Tetragonal Pd3In2 from first principles

Pd3In2 was derived from Pd3Al2 (I4/mmm) by replacing Al by In.

How was it computed?
Structure relaxed by r2SCAN in our DFT code. Also run on that structure: RPA@r2SCAN (VASP). Relaxed separately: the hybrid HSE06 (our DFT code) and PBEsol (our DFT code).

Computing times, on virtual CPUs of a shared AMD EPYC server
Method | k-points | One run
r2SCAN (our DFT code) | 12×12×12 | 57 s on 1 CPU
r2SCAN (VASP) | 12×12×12 | not given
PBEsol (our DFT code) | 12×12×12 | 36 s on 1 CPU
LAK (VASP) | 12×12×12 | not given
SCAN+rVV10 (VASP) | 12×12×12 | not given
HSE06 (our DFT code) | 10×10×10 | 45 s on 12 CPUs
RPA@r2SCAN (VASP) | n/a | not given
One run is the wall time to compute the 5-atom cell from scratch, at fixed geometry with those k-points, plus any analysis of its bands, orbitals and charges, which differs between methods. The RPA's time for a cell covers about twenty starts of its program, on the primitive cell and several k-meshes, which count as one run.

The RPA's numerical error is about 5 meV per atom in a crystal with a clear gap and 15 in one without, or at times three times that, so it doesn't resolve smaller differences. HSE06 tends to make a metal's bands too wide and its moments too large, so a GGA is often nearer to measurement. The density of states is a broadened average over interpolated bands, and can be 20% or more from the value at the Fermi level itself.

Where are the atoms?
The crystal is tetragonal, I4/mmm (No. 139), with a = 3.322 Å, c = 15.331 Å. Its sites are In 4e (0, 0, 0.3929); Pd 2a (0, 0, 0), 4e (0, 0, 0.1965).

What does the calculation predict?
Formation energy (eV/atom): r2SCAN gives −0.551, HSE06 gives −0.705, PBEsol gives −0.508, RPA@r2SCAN gives −0.589
Volume per atom (Å³): r2SCAN gives 16.92, HSE06 gives 16.96, PBEsol gives 16.58
Bulk modulus (GPa): PBEsol gives 147
Density of states at E_F (states/eV per atom): r2SCAN gives 0.33, HSE06 gives 0.28, PBEsol gives 0.34
Shear modulus (GPa): PBEsol gives 25
Highest phonon at Γ (cm⁻¹): r2SCAN gives 167, HSE06 gives 169, PBEsol gives 173

It has no band gap in r2SCAN. It has none in HSE06 either.

What is known of its stability?
At 0 K, r2SCAN finds no imaginary vibration at the zone centre, though the machine-learned potential PET-OMat-S finds almost no stiffness against one strain.